Relaxed structures: Hf2S2TeSe

Biaxial strain was applied to Hf2S2TeSe in the (0001) plane. Positive strain is tensile. The atoms and the rest of the lattice relaxed, so that the only stress is the imposed one.

Hf2S2TeSe (P3m1), relaxed in PBE+D3(BJ) (VASP):
{"group": "P3m1", "cell": {"a": 3.69, "c": 48.722}, "sites": [["Hf", "1c", "2/3", "1/3", 0.1244], ["Hf", "1c", "2/3", "1/3", 0.2532], ["Hf", "1c", "2/3", "1/3", 0.3821], ["Hf", "1c", "2/3", "1/3", 0.5111], ["Hf", "1c", "2/3", "1/3", 0.6312], ["Hf", "1c", "2/3", "1/3", 0.7524], ["Hf", "1c", "2/3", "1/3", 0.8735], ["Hf", "1c", "2/3", "1/3", 0.9945], ["S", "1b", "1/3", "2/3", 0.0231], ["S", "1b", "1/3", "2/3", 0.1521], ["S", "1b", "1/3", "2/3", 0.2809], ["S", "1b", "1/3", "2/3", 0.4097], ["S", "1b", "1/3", "2/3", 0.5385], ["S", "1b", "1/3", "2/3", 0.6596], ["S", "1b", "1/3", "2/3", 0.7808], ["S", "1b", "1/3", "2/3", 0.9019], ["Se", "1a", 0, 0, 0.5979], ["Se", "1a", 0, 0, 0.7191], ["Se", "1a", 0, 0, 0.8403], ["Se", "1a", 0, 0, 0.9614], ["Te", "1a", 0, 0, 0.0848], ["Te", "1a", 0, 0, 0.2136], ["Te", "1a", 0, 0, 0.3424], ["Te", "1a", 0, 0, 0.4714]]}

Hf2S2TeSe (P3m1), -1.2% biaxial strain in the (0001) plane, relaxed in PBE+D3(BJ) (VASP):
{"group": "P3m1", "cell": {"a": 3.646, "c": 48.983}, "sites": [["Hf", "1c", "2/3", "1/3", 0.1244], ["Hf", "1c", "2/3", "1/3", 0.2532], ["Hf", "1c", "2/3", "1/3", 0.382], ["Hf", "1c", "2/3", "1/3", 0.5111], ["Hf", "1c", "2/3", "1/3", 0.6312], ["Hf", "1c", "2/3", "1/3", 0.7523], ["Hf", "1c", "2/3", "1/3", 0.8734], ["Hf", "1c", "2/3", "1/3", 0.9944], ["S", "1b", "1/3", "2/3", 0.0234], ["S", "1b", "1/3", "2/3", 0.1525], ["S", "1b", "1/3", "2/3", 0.2813], ["S", "1b", "1/3", "2/3", 0.4101], ["S", "1b", "1/3", "2/3", 0.5389], ["S", "1b", "1/3", "2/3", 0.6599], ["S", "1b", "1/3", "2/3", 0.781], ["S", "1b", "1/3", "2/3", 0.9022], ["Se", "1a", 0, 0, 0.5977], ["Se", "1a", 0, 0, 0.7189], ["Se", "1a", 0, 0, 0.84], ["Se", "1a", 0, 0, 0.9611], ["Te", "1a", 0, 0, 0.0845], ["Te", "1a", 0, 0, 0.2133], ["Te", "1a", 0, 0, 0.3421], ["Te", "1a", 0, 0, 0.4711]]}

Hf2S2TeSe (P3m1), +1.2% biaxial strain in the (0001) plane, relaxed in PBE+D3(BJ) (VASP):
{"group": "P3m1", "cell": {"a": 3.734, "c": 48.469}, "sites": [["Hf", "1c", "2/3", "1/3", 0.1245], ["Hf", "1c", "2/3", "1/3", 0.2533], ["Hf", "1c", "2/3", "1/3", 0.3822], ["Hf", "1c", "2/3", "1/3", 0.5112], ["Hf", "1c", "2/3", "1/3", 0.6312], ["Hf", "1c", "2/3", "1/3", 0.7524], ["Hf", "1c", "2/3", "1/3", 0.8735], ["Hf", "1c", "2/3", "1/3", 0.9945], ["S", "1b", "1/3", "2/3", 0.0228], ["S", "1b", "1/3", "2/3", 0.1517], ["S", "1b", "1/3", "2/3", 0.2806], ["S", "1b", "1/3", "2/3", 0.4095], ["S", "1b", "1/3", "2/3", 0.5383], ["S", "1b", "1/3", "2/3", 0.6593], ["S", "1b", "1/3", "2/3", 0.7805], ["S", "1b", "1/3", "2/3", 0.9016], ["Se", "1a", 0, 0, 0.5982], ["Se", "1a", 0, 0, 0.7193], ["Se", "1a", 0, 0, 0.8405], ["Se", "1a", 0, 0, 0.9616], ["Te", "1a", 0, 0, 0.085], ["Te", "1a", 0, 0, 0.2139], ["Te", "1a", 0, 0, 0.3428], ["Te", "1a", 0, 0, 0.4717]]}

Hf2S2TeSe (P3m1), +2.4% biaxial strain in the (0001) plane, relaxed in PBE+D3(BJ) (VASP):
{"group": "P3m1", "cell": {"a": 3.779, "c": 48.206}, "sites": [["Hf", "1c", "2/3", "1/3", 0.1244], ["Hf", "1c", "2/3", "1/3", 0.2533], ["Hf", "1c", "2/3", "1/3", 0.3823], ["Hf", "1c", "2/3", "1/3", 0.5114], ["Hf", "1c", "2/3", "1/3", 0.6314], ["Hf", "1c", "2/3", "1/3", 0.7525], ["Hf", "1c", "2/3", "1/3", 0.8735], ["Hf", "1c", "2/3", "1/3", 0.9944], ["S", "1b", "1/3", "2/3", 0.0224], ["S", "1b", "1/3", "2/3", 0.1513], ["S", "1b", "1/3", "2/3", 0.2802], ["S", "1b", "1/3", "2/3", 0.4092], ["S", "1b", "1/3", "2/3", 0.5381], ["S", "1b", "1/3", "2/3", 0.6592], ["S", "1b", "1/3", "2/3", 0.7803], ["S", "1b", "1/3", "2/3", 0.9013], ["Se", "1a", 0, 0, 0.5986], ["Se", "1a", 0, 0, 0.7197], ["Se", "1a", 0, 0, 0.8407], ["Se", "1a", 0, 0, 0.9617], ["Te", "1a", 0, 0, 0.0851], ["Te", "1a", 0, 0, 0.214], ["Te", "1a", 0, 0, 0.343], ["Te", "1a", 0, 0, 0.472]]}

Hf2S2TeSe (P3m1), +2.4% biaxial strain in the (0001) plane, other dimensions held, relaxed in PBE+D3(BJ) (VASP):
{"group": "P3m1", "cell": {"a": 3.779, "c": 48.722}, "sites": [["Hf", "1c", "2/3", "1/3", 0.1245], ["Hf", "1c", "2/3", "1/3", 0.2533], ["Hf", "1c", "2/3", "1/3", 0.3822], ["Hf", "1c", "2/3", "1/3", 0.5113], ["Hf", "1c", "2/3", "1/3", 0.6312], ["Hf", "1c", "2/3", "1/3", 0.7524], ["Hf", "1c", "2/3", "1/3", 0.8736], ["Hf", "1c", "2/3", "1/3", 0.9945], ["S", "1b", "1/3", "2/3", 0.0223], ["S", "1b", "1/3", "2/3", 0.1512], ["S", "1b", "1/3", "2/3", 0.28], ["S", "1b", "1/3", "2/3", 0.4089], ["S", "1b", "1/3", "2/3", 0.5377], ["S", "1b", "1/3", "2/3", 0.6588], ["S", "1b", "1/3", "2/3", 0.7799], ["S", "1b", "1/3", "2/3", 0.9011], ["Se", "1a", 0, 0, 0.5987], ["Se", "1a", 0, 0, 0.7199], ["Se", "1a", 0, 0, 0.841], ["Se", "1a", 0, 0, 0.9621], ["Te", "1a", 0, 0, 0.0855], ["Te", "1a", 0, 0, 0.2144], ["Te", "1a", 0, 0, 0.3432], ["Te", "1a", 0, 0, 0.4722]]}
